Relaxed structures: Pt3Cu2

In Pt3Cu2, one Cu atom in 14 was replaced by Li or Zn. All runs used one cell of 35 atoms, in which the atoms and the lattice relaxed.

Pt3Cu2 (P-3m1), relaxed in HSE06:
{"group": "P-3m1", "cell": {"a": 2.698, "c": 11.156}, "sites": [["Cu", "2d", "1/3", "2/3", 0.1947], ["Pt", "1a", 0, 0, 0], ["Pt", "2d", "1/3", "2/3", 0.6119]]}

Li substituting for Cu in Pt3Cu2 (P-3m1), 1 in 14, relaxed in r2SCAN:
{"group": "P3", "cell": {"a": 7.18, "c": 10.963}, "sites": [["Cu", "1c", "2/3", "1/3", 0.1935], ["Cu", "3d", 0.0953, 0.4777, 0.1941], ["Cu", "3d", 0.1431, 0.7118, 0.8059], ["Cu", "3d", 0.2372, 0.19, 0.1942], ["Cu", "3d", 0.4313, 0.1432, 0.8059], ["Li", "1a", 0, 0, 0.8041], ["Pt", "1a", 0, 0, 0.3885], ["Pt", "1b", "1/3", "2/3", 0], ["Pt", "1c", "2/3", "1/3", 0.612], ["Pt", "3d", 0.0476, 0.2377, 0.9996], ["Pt", "3d", 0.0951, 0.4747, 0.613], ["Pt", "3d", 0.1432, 0.7147, 0.3874], ["Pt", "3d", 0.2384, 0.1906, 0.6142], ["Pt", "3d", 0.4287, 0.1428, 0.3867], ["Pt", "3d", 0.475, 0.3799, 0.9996]]}

Li substituting for Cu in Pt3Cu2 (P-3m1), 1 in 14, relaxed in PBEsol:
{"group": "P3", "cell": {"a": 7.143, "c": 10.894}, "sites": [["Cu", "1b", "1/3", "2/3", 0.194], ["Cu", "3d", 0.0473, 0.2374, 0.1947], ["Cu", "3d", 0.1431, 0.7122, 0.8055], ["Cu", "3d", 0.4308, 0.1429, 0.8055], ["Cu", "3d", 0.4776, 0.3823, 0.1946], ["Li", "1a", 0, 0, 0.8038], ["Pt", "1a", 0, 0, 0.3897], ["Pt", "1b", "1/3", "2/3", 0.6109], ["Pt", "1c", "2/3", "1/3", 0], ["Pt", "3d", 0.0479, 0.2386, 0.6125], ["Pt", "3d", 0.0951, 0.475, 0.9996], ["Pt", "3d", 0.1428, 0.7141, 0.388], ["Pt", "3d", 0.2378, 0.1902, 0.9997], ["Pt", "3d", 0.4285, 0.1432, 0.3887], ["Pt", "3d", 0.4748, 0.3797, 0.6118]]}

Li substituting for Cu in Pt3Cu2 (P-3m1), 1 in 14, relaxed in HSE06:
{"group": "P3", "cell": {"a": 7.139, "c": 11.147}, "sites": [["Cu", "1b", "1/3", "2/3", 0.8057], ["Cu", "3d", 0.0474, 0.8097, 0.8052], ["Cu", "3d", 0.1429, 0.4305, 0.1947], ["Cu", "3d", 0.4305, 0.2876, 0.1948], ["Cu", "3d", 0.4774, 0.0954, 0.8052], ["Li", "1a", 0, 0, 0.1967], ["Pt", "1a", 0, 0, 0.611], ["Pt", "1b", "1/3", "2/3", 0.3883], ["Pt", "1c", "2/3", "1/3", 0.0002], ["Pt", "3d", 0.0478, 0.8096, 0.3868], ["Pt", "3d", 0.0951, 0.6197, 0.0004], ["Pt", "3d", 0.1427, 0.4286, 0.6123], ["Pt", "3d", 0.2375, 0.0476, 0.0005], ["Pt", "3d", 0.4284, 0.2855, 0.6116], ["Pt", "3d", 0.4751, 0.0951, 0.3878]]}

Zn substituting for Cu in Pt3Cu2 (P-3m1), 1 in 14, relaxed in r2SCAN:
{"group": "P3", "cell": {"a": 7.189, "c": 10.97}, "sites": [["Cu", "1c", "2/3", "1/3", 0.1942], ["Cu", "3d", 0.0951, 0.4763, 0.1943], ["Cu", "3d", 0.1439, 0.7107, 0.806], ["Cu", "3d", 0.2373, 0.1899, 0.1941], ["Cu", "3d", 0.4333, 0.1441, 0.8059], ["Pt", "1a", 0, 0, 0.3876], ["Pt", "1b", "1/3", "2/3", 0.0011], ["Pt", "1c", "2/3", "1/3", 0.6116], ["Pt", "3d", 0.0477, 0.2387, 0.999], ["Pt", "3d", 0.0953, 0.4758, 0.6124], ["Pt", "3d", 0.1429, 0.7145, 0.3871], ["Pt", "3d", 0.2391, 0.1913, 0.614], ["Pt", "3d", 0.4285, 0.1427, 0.387], ["Pt", "3d", 0.476, 0.3807, 0.0006], ["Zn", "1a", 0, 0, 0.8043]]}

Zn substituting for Cu in Pt3Cu2 (P-3m1), 1 in 14, relaxed in PBEsol:
{"group": "P3", "cell": {"a": 7.151, "c": 10.905}, "sites": [["Cu", "1c", "2/3", "1/3", 0.1946], ["Cu", "3d", 0.0444, 0.234, 0.8056], ["Cu", "3d", 0.096, 0.4767, 0.1946], ["Cu", "3d", 0.2382, 0.1902, 0.1947], ["Cu", "3d", 0.4773, 0.3779, 0.8054], ["Pt", "1a", 0, 0, 0.001], ["Pt", "1b", "1/3", "2/3", 0.389], ["Pt", "1c", "2/3", "1/3", 0.6105], ["Pt", "3d", 0.0478, 0.2382, 0.3884], ["Pt", "3d", 0.094, 0.4752, 0.6123], ["Pt", "3d", 0.1423, 0.7144, 0.9994], ["Pt", "3d", 0.238, 0.1909, 0.6112], ["Pt", "3d", 0.4286, 0.1426, 0.0005], ["Pt", "3d", 0.4761, 0.3809, 0.3882], ["Zn", "1b", "1/3", "2/3", 0.804]]}

Zn substituting for Cu in Pt3Cu2 (P-3m1), 1 in 14, relaxed in HSE06:
{"group": "P3", "cell": {"a": 7.153, "c": 11.137}, "sites": [["Cu", "1a", 0, 0, 0.8049], ["Cu", "3d", 0.0996, 0.6225, 0.1947], ["Cu", "3d", 0.1428, 0.4284, 0.805], ["Cu", "3d", 0.2337, 0.0445, 0.1949], ["Cu", "3d", 0.429, 0.2858, 0.8052], ["Pt", "1a", 0, 0, 0.3891], ["Pt", "1b", "1/3", "2/3", 0.9989], ["Pt", "1c", "2/3", "1/3", 0.6117], ["Pt", "3d", 0.0476, 0.8096, 0.9995], ["Pt", "3d", 0.0951, 0.619, 0.6118], ["Pt", "3d", 0.1428, 0.4287, 0.3884], ["Pt", "3d", 0.2383, 0.0475, 0.6118], ["Pt", "3d", 0.4279, 0.2856, 0.387], ["Pt", "3d", 0.4758, 0.0947, 0.0014], ["Zn", "1c", "2/3", "1/3", 0.1966]]}
